Relaxed structures: PbTe

In PbTe at 4 GPa, every Te atom was replaced by P, S or Se. Each began in the structure of PbTe, and the atoms and the lattice relaxed at 4 GPa within its symmetry.

PbP (Fm-3m), at 4 GPa, relaxed in PBEsol (VASP):
{"group": "Fm-3m", "cell": {"a": 5.617}, "sites": [["P", "4b", 0, 0, 0.5], ["Pb", "4a", 0, 0, 0]]}
